Trigonal Gd2Rh15Ga2C3 from first principles

The starting structure is that of Sm2Fe15Ga2C3 (R-3m), with Sm replaced by Gd, and Fe replaced by Rh.

VASP relaxed the atoms and the lattice in PBE+U, with PBE PAW potentials (C, Ga_d, Rh_pv, Gd), a 520 eV cutoff, Gaussian smearing of 0.1 eV, U = 6 eV on Gd f and 4×4×4 k-points along the computed cell's own vectors. The spins are collinear and spin–orbit coupling is left out, so no moment has an orbital part. An atom's moment is the part within a sphere round it, so the atoms' moments needn't add up to the cell's. In a test, a search of spin orders like the one below ended with antiparallel spins for three in four known antiferromagnets, and with parallel ones for seven in eight ferromagnets.

Computing times, on virtual CPUs of a shared Intel Xeon server
Method | k-points | Work | Runs | Total CPU time
PBE+U (VASP) | 4×4×4 | 1 cell of 22 atoms, relaxed | 5 | 6.8 h
A total includes any relaxation, mostly from another method's geometry, and further runs for band edges, spin states, other properties or references, whose cells and meshes can differ.

A machine-learned potential finds that the relaxed structure, once disturbed, distorts and gains about 15 meV per atom or more. The PBE+U formation energy is against the pure elements, each relaxed by the same method, and has no fitted corrections. In a test on known compounds, such values lay typically 0.05 eV per atom from measured enthalpies, and over 0.18 in one case of ten. It doesn't show whether the crystal is stable against other compounds.

Net spin moment of the 22-atom cell: PBE+U gives 14.09 μB
Formation energy: PBE+U gives −0.149 eV/atom
Volume: PBE+U gives 15.02 Å³ per atom

In PBE+U the state given has parallel spins, and no gap or one of under 0.1 eV. Its spins started with sizes of 7 μB on Gd. The crystal was first relaxed from a start with parallel spins, and one other pattern of signs was then tried at that geometry. The first state is the one given. The other had antiparallel spins that cancel, and lay within 1 meV per atom of Gd of it, above or below. So small a difference leaves the true order open. The relaxation kept the symmetry of the atoms and their starting spins. Any distortions of under 0.02 Å were then averaged out.

The crystal is trigonal, R-3m (No. 166, hexagonal axes), with a = 9.177 Å, c = 13.595 Å. These and the sites are of the conventional cell, and the computed one has 22 atoms.

Element | Site | Position | Spin moment in PBE+U (μB)
C | 9e | 0, 1/2, 0 | 0.00
Ga | 6c | 0, 0, 0.1037 | 0.00
Rh | 9d | 0, 1/2, 1/2 | −0.02
Rh | 18f | 0, 0.2890, 0 | −0.01
Rh | 18h | 0.5019, 0.0037, 0.1467 | −0.02
Gd | 6c | 0, 0, 0.3458 | 6.88